Relaxed structures: MgCdZn2S4

In MgCdZn2S4, one Mg atom in 4 was replaced by In or Bi. All runs used one cell of 32 atoms, in which the atoms and the lattice relaxed.

MgCdZn2S4 (Amm2), relaxed in LDA (SIESTA):
{"group": "Amm2", "cell": {"a": 3.888, "b": 7.756, "c": 11.159}, "sites": [["Cd", "2b", 0.5, 0, 0.5017], ["Mg", "2b", 0.5, 0, 0.9982], ["S", "2a", 0, 0, 0.3636], ["S", "2a", 0, 0, 0.8674], ["S", "4e", 0.5, 0.244, 0.1347], ["Zn", "4d", 0, 0.249, 0.7499]]}

In substituting for Mg in MgCdZn2S4 (Amm2), 1 in 4, relaxed in PBEsol (GPAW):
{"group": "Cmm2", "cell": {"a": 7.847, "b": 15.654, "c": 11.294}, "sites": [["Cd", "2a", 0, 0, 0.4979], ["Cd", "2b", 0, 0.5, 0.4984], ["Cd", "4e", 0, 0.2491, 0.9992], ["In", "2b", 0, 0.5, 0.0049], ["Mg", "2a", 0, 0, 0.9981], ["Mg", "4e", 0, 0.2529, 0.5018], ["S", "4c", 0.25, 0.25, 0.1371], ["S", "4c", 0.25, 0.25, 0.6303], ["S", "4d", 0.2331, 0, 0.1416], ["S", "4d", 0.2499, 0, 0.6361], ["S", "4e", 0, 0.1221, 0.8637], ["S", "4e", 0, 0.13, 0.3694], ["S", "4e", 0, 0.3724, 0.8574], ["S", "4e", 0, 0.373, 0.3637], ["Zn", "8f", 0.2466, 0.1261, 0.7466], ["Zn", "8f", 0.2469, 0.1265, 0.2534]]}

In substituting for Mg in MgCdZn2S4 (Amm2), 1 in 4, relaxed in LDA (SIESTA):
{"group": "Cmm2", "cell": {"a": 7.813, "b": 15.574, "c": 11.257}, "sites": [["Cd", "2a", 0, 0, 0.4978], ["Cd", "2b", 0, 0.5, 0.4981], ["Cd", "4e", 0, 0.2492, 0.9989], ["In", "2b", 0, 0.5, 0.0072], ["Mg", "2a", 0, 0, 0.9971], ["Mg", "4e", 0, 0.2538, 0.502], ["S", "4c", 0.25, 0.25, 0.1362], ["S", "4c", 0.25, 0.25, 0.6298], ["S", "4d", 0.229, 0, 0.1428], ["S", "4d", 0.25, 0, 0.6353], ["S", "4e", 0, 0.1223, 0.8638], ["S", "4e", 0, 0.1305, 0.3707], ["S", "4e", 0, 0.3719, 0.8568], ["S", "4e", 0, 0.3733, 0.3633], ["Zn", "8f", 0.2459, 0.1267, 0.2536], ["Zn", "8f", 0.2466, 0.1262, 0.7465]]}

Bi substituting for Mg in MgCdZn2S4 (Amm2), 1 in 4, spin-polarized, relaxed in PBEsol (GPAW):
{"group": "Cmm2", "cell": {"a": 7.797, "b": 15.668, "c": 11.461}, "sites": [["Bi", "2b", 0, 0.5, 0.9697], ["Cd", "2a", 0, 0, 0.4992], ["Cd", "2b", 0, 0.5, 0.5004], ["Cd", "4e", 0, 0.2454, 0.0048], ["Mg", "2a", 0, 0, 0.0066], ["Mg", "4e", 0, 0.2532, 0.4998], ["S", "4c", 0.25, 0.25, 0.1417], ["S", "4c", 0.25, 0.25, 0.6268], ["S", "4d", 0.2386, 0, 0.1477], ["S", "4d", 0.2496, 0, 0.6389], ["S", "4e", 0, 0.1204, 0.8668], ["S", "4e", 0, 0.1296, 0.3717], ["S", "4e", 0, 0.3574, 0.8451], ["S", "4e", 0, 0.3735, 0.3669], ["Zn", "8f", 0.2396, 0.1278, 0.7442], ["Zn", "8f", 0.2475, 0.1249, 0.2566]]}

Bi substituting for Mg in MgCdZn2S4 (Amm2), 1 in 4, spin-polarized, relaxed in LDA (SIESTA):
{"group": "Cmm2", "cell": {"a": 7.755, "b": 15.61, "c": 11.415}, "sites": [["Bi", "2b", 0, 0.5, 0.9666], ["Cd", "2a", 0, 0, 0.5], ["Cd", "2b", 0, 0.5, 0.5012], ["Cd", "4e", 0, 0.2449, 0.0056], ["Mg", "2a", 0, 0, 0.0071], ["Mg", "4e", 0, 0.2536, 0.4992], ["S", "4c", 0.25, 0.25, 0.142], ["S", "4c", 0.25, 0.25, 0.6257], ["S", "4d", 0.24, 0, 0.1469], ["S", "4d", 0.2498, 0, 0.6393], ["S", "4e", 0, 0.1202, 0.8679], ["S", "4e", 0, 0.1293, 0.3723], ["S", "4e", 0, 0.3544, 0.8442], ["S", "4e", 0, 0.3741, 0.3673], ["Zn", "8f", 0.2391, 0.1283, 0.7445], ["Zn", "8f", 0.2475, 0.1247, 0.2567]]}
